Relaxed structures: CdMg3O4

In CdMg3O4, one Cd atom in 4 was replaced by Ag or In. All runs used one cell of 32 atoms, in which the atoms and the lattice relaxed.

Ag substituting for Cd in CdMg3O4 (Amm2), 1 in 4, spin-polarized, relaxed in PBEsol (VASP):
{"group": "Imm2", "cell": {"a": 7.92, "b": 13.181, "c": 8.245}, "sites": [["Ag", "2b", 0, 0.5, 0.1756], ["Cd", "2a", 0, 0, 0.1873], ["Cd", "4d", 0, 0.2563, 0.1795], ["Mg", "2a", 0, 0, 0.8211], ["Mg", "2b", 0, 0.5, 0.817], ["Mg", "4d", 0, 0.2493, 0.8187], ["Mg", "8e", 0.1784, 0.1249, 0.505], ["Mg", "8e", 0.1801, 0.3763, 0.5089], ["O", "4c", 0.1866, 0, 0.9873], ["O", "4c", 0.1935, 0.5, 0.9705], ["O", "4d", 0, 0.1243, 0.6833], ["O", "4d", 0, 0.1305, 0.3403], ["O", "4d", 0, 0.3738, 0.6828], ["O", "4d", 0, 0.3816, 0.3439], ["O", "8e", 0.1896, 0.2494, 0.9827]]}

In substituting for Cd in CdMg3O4 (Amm2), 1 in 4, relaxed in PBEsol (VASP):
{"group": "Imm2", "cell": {"a": 7.914, "b": 13.344, "c": 8.215}, "sites": [["Cd", "2a", 0, 0, 0.176], ["Cd", "4d", 0, 0.2468, 0.1803], ["In", "2b", 0, 0.5, 0.1836], ["Mg", "2a", 0, 0, 0.8166], ["Mg", "2b", 0, 0.5, 0.8158], ["Mg", "4d", 0, 0.2502, 0.8178], ["Mg", "8e", 0.1782, 0.1258, 0.5075], ["Mg", "8e", 0.18, 0.3748, 0.5053], ["O", "4c", 0.1837, 0.5, 0.9948], ["O", "4c", 0.1925, 0, 0.9774], ["O", "4d", 0, 0.1227, 0.3432], ["O", "4d", 0, 0.1253, 0.6847], ["O", "4d", 0, 0.3755, 0.6828], ["O", "4d", 0, 0.3784, 0.3363], ["O", "8e", 0.1912, 0.2502, 0.9805]]}
